Relaxed structures: NaBa3Ru2O9

In NaBa3Ru2O9, one Ba atom in 6 (site 1 of 2) was replaced by K or La. All runs used one cell of 30 atoms, in which the atoms and the lattice relaxed.

NaBa3Ru2O9 (P63/mmc), spin-polarized, not the ground state, relaxed in PBE:
{"group": "P6_3/mmc", "cell": {"a": 5.911, "c": 14.694}, "sites": [["Ba", "2b", 0, 0, 0.25], ["Ba", "4f", "1/3", "2/3", 0.5927], ["Na", "2a", 0, 0, 0], ["O", "6h", 0.0347, 0.5173, 0.25], ["O", "12k", 0.1775, 0.3549, 0.0908], ["Ru", "4f", "1/3", "2/3", 0.1555]]}

La substituting for Ba (site 1 of 2) in NaBa3Ru2O9 (P63/mmc), 1 in 6, spin-polarized, not the ground state, relaxed in PBE:
30
Lattice="5.9562 0 0 -2.9781 5.1582 0 0 0 14.129" pbc="T T T"
Na 5.941 0.007 0.002
Ba 2.963 1.726 1.269
O 0.182 1.878 1.324
O -1.472 4.058 1.324
O 1.243 4.4 1.324
Ru -0.015 3.445 2.332
Ba 5.941 0.007 3.566
O -1.297 2.455 3.594
O 1.483 2.831 3.594
O -0.233 5.05 3.594
Ru -0.015 3.445 4.831
Ba 2.963 1.726 5.829
O 0.235 1.922 5.93
O -1.46 3.99 5.93
O 1.178 4.424 5.93
Na 5.941 0.007 7.121
La -0.015 3.445 8.131
O 1.934 0.486 8.284
O 4.55 1.455 8.284
O 2.404 3.236 8.284
Ru 2.963 1.726 9.344
O 3.291 0.122 10.541
O 1.409 2.244 10.541
O 4.188 2.812 10.541
Ba 5.941 0.007 10.599
Ru 2.963 1.726 11.818
O 1.743 0.726 12.834
O 4.438 1.17 12.834
O 2.707 3.282 12.834
Ba -0.015 3.445 12.836
